Relaxed structures: TaMoN2

One point defect at a time was put into TaMoN2: Mo vacancy; Ta-on-Mo antisite; Mo-on-Ta antisite. The perfect cell has 36 atoms. Its lattice was held, and the atoms relaxed.

A neutral Mo vacancy in TaMoN2 (P-6m2), 36-atom cell, relaxed in PBEsol (Quantum ESPRESSO):
{"group": "R3m", "cell": {"a": 8.667, "c": 17.053}, "sites": [["Mo", "3a", 0, 0, 0.1649], ["Mo", "3a", 0, 0, 0.5015], ["Mo", "18c", 0.0012, 0.3344, 0.1667], ["N", "9b", 0.2185, 0.4371, 0.4161], ["N", "9b", 0.2186, 0.4373, 0.5844], ["N", "9b", 0.219, 0.1095, 0.418], ["N", "9b", 0.2192, 0.1096, 0.5833], ["N", "9b", 0.2215, 0.4431, 0.7513], ["N", "9b", 0.2216, 0.4432, 0.9137], ["Ta", "3a", 0, 0, 0.3322], ["Ta", "3a", 0, 0, 0.6739], ["Ta", "3a", 0, 0, 0.9938], ["Ta", "18c", 0.0016, 0.3341, 0.3333]]}

A neutral Ta-on-Mo antisite in TaMoN2 (P-6m2), 36-atom cell, relaxed in PBEsol (Quantum ESPRESSO):
{"group": "R3m", "cell": {"a": 8.667, "c": 17.053}, "sites": [["Mo", "3a", 0, 0, 0.1666], ["Mo", "3a", 0, 0, 0.4999], ["Mo", "18c", 0.0018, 0.3335, 0.1666], ["N", "9b", 0.2216, 0.1108, 0.9157], ["N", "9b", 0.2218, 0.1109, 0.4162], ["N", "9b", 0.222, 0.111, 0.751], ["N", "9b", 0.222, 0.4441, 0.7505], ["N", "9b", 0.2221, 0.4442, 0.9167], ["N", "9b", 0.2222, 0.4444, 0.25], ["Ta", "3a", 0, 0, 0.0005], ["Ta", "3a", 0, 0, 0.3333], ["Ta", "3a", 0, 0, 0.6662], ["Ta", "3a", 0, 0, 0.8334], ["Ta", "18c", 0.0002, 0.3334, 0]]}

A neutral Mo-on-Ta antisite in TaMoN2 (P-6m2), 36-atom cell, relaxed in PBEsol (Quantum ESPRESSO):
{"group": "R3m", "cell": {"a": 8.667, "c": 17.053}, "sites": [["Mo", "3a", 0, 0, 0.1657], ["Mo", "3a", 0, 0, 0.5004], ["Mo", "3a", 0, 0, 0.8338], ["Mo", "3a", 0, 0, 0.9997], ["Mo", "18c", 0, 0.3338, "1/6"], ["N", "9b", 0.2216, 0.4433, 0.5825], ["N", "9b", 0.2219, 0.4437, 0.7505], ["N", "9b", 0.2219, 0.4437, 0.0837], ["N", "9b", 0.222, 0.4439, 0.9163], ["N", "9b", 0.2222, 0.4443, 0.2505], ["N", "9b", 0.2222, 0.4443, 0.4165], ["Ta", "3a", 0, 0, 0.3332], ["Ta", "3a", 0, 0, 0.6669], ["Ta", "18c", 0.0018, 0.3347, 0.6667]]}
